Relaxed structures: BSb

In BSb, a fraction x of the Sb atoms was replaced by As. Every composition used one cell of 8 atoms with 4 of these sites, and the atoms and the lattice relaxed.

BSb (F-43m), relaxed in PBEsol (Quantum ESPRESSO):
{"group": "F-43m", "cell": {"a": 5.225}, "sites": [["B", "4a", 0, 0, 0], ["Sb", "4d", 0.25, 0.25, 0.75]]}

BSb (F-43m), relaxed in AM05 (VASP):
{"group": "F-43m", "cell": {"a": 5.232}, "sites": [["B", "4a", 0, 0, 0], ["Sb", "4d", 0.25, 0.25, 0.75]]}

B4Sb3As (P-43m), relaxed in PBEsol (Quantum ESPRESSO):
{"group": "P-43m", "cell": {"a": 5.116}, "sites": [["As", "1b", 0.5, 0.5, 0.5], ["B", "4e", 0.2605, 0.2605, 0.7395], ["Sb", "3d", 0, 0, 0.5]]}

B4Sb3As (P-43m), relaxed in AM05 (VASP):
{"group": "P-43m", "cell": {"a": 5.121}, "sites": [["As", "1b", 0.5, 0.5, 0.5], ["B", "4e", 0.261, 0.261, 0.739], ["Sb", "3d", 0, 0, 0.5]]}

B4Sb3As (P-43m), relaxed in LDA (CP2K):
{"group": "P-43m", "cell": {"a": 5.077}, "sites": [["As", "1b", 0.5, 0.5, 0.5], ["B", "4e", 0.2603, 0.2603, 0.7397], ["Sb", "3d", 0, 0, 0.5]]}

B2SbAs (P-4m2), relaxed in AM05 (VASP):
{"group": "P-4m2", "cell": {"a": 3.535, "c": 5.026}, "sites": [["As", "1d", 0, 0, 0.5], ["B", "2g", 0, 0.5, 0.2709], ["Sb", "1b", 0.5, 0.5, 0]]}

B2SbAs (P-4m2), relaxed in r2SCAN+D3(BJ) (VASP):
{"group": "P-4m2", "cell": {"a": 3.533, "c": 5.023}, "sites": [["As", "1d", 0, 0, 0.5], ["B", "2g", 0, 0.5, 0.2707], ["Sb", "1b", 0.5, 0.5, 0]]}

B4SbAs3 (P-43m), relaxed in PBEsol (Quantum ESPRESSO):
{"group": "P-43m", "cell": {"a": 4.896}, "sites": [["As", "3c", 0, 0.5, 0.5], ["B", "4e", 0.2595, 0.2595, 0.2595], ["Sb", "1a", 0, 0, 0]]}

B4SbAs3 (P-43m), relaxed in AM05 (VASP):
{"group": "P-43m", "cell": {"a": 4.894}, "sites": [["As", "3c", 0, 0.5, 0.5], ["B", "4e", 0.26, 0.26, 0.26], ["Sb", "1a", 0, 0, 0]]}
